Computed properties of MnFeNi2 (R3m)

The starting structure is that of Ni3Fe (R-3m), with 1/3 of the Ni replaced by Mn in one ordered arrangement.

We optimised the atoms and lattice with plane-wave PBEsol in our DFT code, keeping the symmetry. We then ran the hybrid HSE06 (our DFT code) on the result. For comparison we relaxed it with the machine-learned potential SevenNet-l3i5 and r2SCAN (our DFT code).

Computing times, on virtual CPUs of a shared AMD EPYC server
Method | k-points | One run
PBEsol (our DFT code) | 17×17×17 | 1.7 min on 2 CPUs
r2SCAN (our DFT code) | 17×17×17 | 94 s on 2 CPUs
HSE06 (our DFT code) | 16×16×16 | 2.1 min on 16 CPUs
SevenNet-l3i5 | n/a | under 1 s on 1 CPU
PBEsol+DMFT (w2dynamics) | 16×16×16 | not given
One run is the wall time to compute the 4-atom cell from scratch, at fixed geometry with those k-points, plus any analysis of its bands, orbitals and charges, which differs between methods. DMFT's k-points and times are for primitive cells, which can have fewer atoms, and one run covers its bands and all the iterations of its loop.

The formation energy's elemental references include antiferromagnetic fcc Mn. The Fermi velocity is from interpolated bands, which at times puts it 10 to 20% too low. HSE06 tends to make a metal's bands too wide and its moments too large, so a GGA is often nearer to measurement. The density of states is a broadened average over interpolated bands, and can be 20% or more from the value at the Fermi level itself. The spins were started parallel, and another order may lie lower. A review of the runs doubts the spin moment per atom, density of states and formation energy from HSE06 (our DFT code), as the result may owe much to the strain of another method's geometry.

Property | Method and value
Formation energy (eV/atom) | SevenNet-l3i5 gives 0.016
Spin moment per atom (μB) | HSE06 gives 1.97, r2SCAN gives 1.94
Volume per atom (Å³) | SevenNet-l3i5 gives 10.71
Bulk modulus (GPa) | SevenNet-l3i5 gives 332
Density of states at E_F (states/eV per atom) | HSE06 gives 0.31, r2SCAN gives 0.68
Mean Fermi velocity (10⁵ m/s) | r2SCAN gives 3.6

The force field MEAM disagrees on the bulk modulus, giving 168 GPa. All-electron WC in the program FLEUR has no result, as it didn't converge within the allowed steps. Dynamical mean-field theory (PBEsol+DMFT in w2dynamics; U = 6.6 eV and J = 0.82 eV on Fe d; U = 6 eV and J = 0.76 eV on Mn d; U = 8.5 eV and J = 0.93 eV on Ni d) describes the paramagnet at 600 K. Such results depend on U and J. The paramagnet is a Fermi liquid. It has a mass enhancement of 1.8 and no large unscreened d moment.

At 0 K, PBEsol finds no imaginary vibration at the zone centre.

data_MnFeNi2
_symmetry_space_group_name_H-M 'R3m'
_symmetry_Int_Tables_number 160
_cell_length_a 2.437
_cell_length_b 2.437
_cell_length_c 24.017
_cell_angle_alpha 90
_cell_angle_beta 90
_cell_angle_gamma 120
loop_
_atom_site_label
_atom_site_fract_x
_atom_site_fract_y
_atom_site_fract_z
Mn1 0 0 0.2518
Fe1 0 0 0.9982
Ni1 0 0 0.7492
Ni2 0 0 0.5009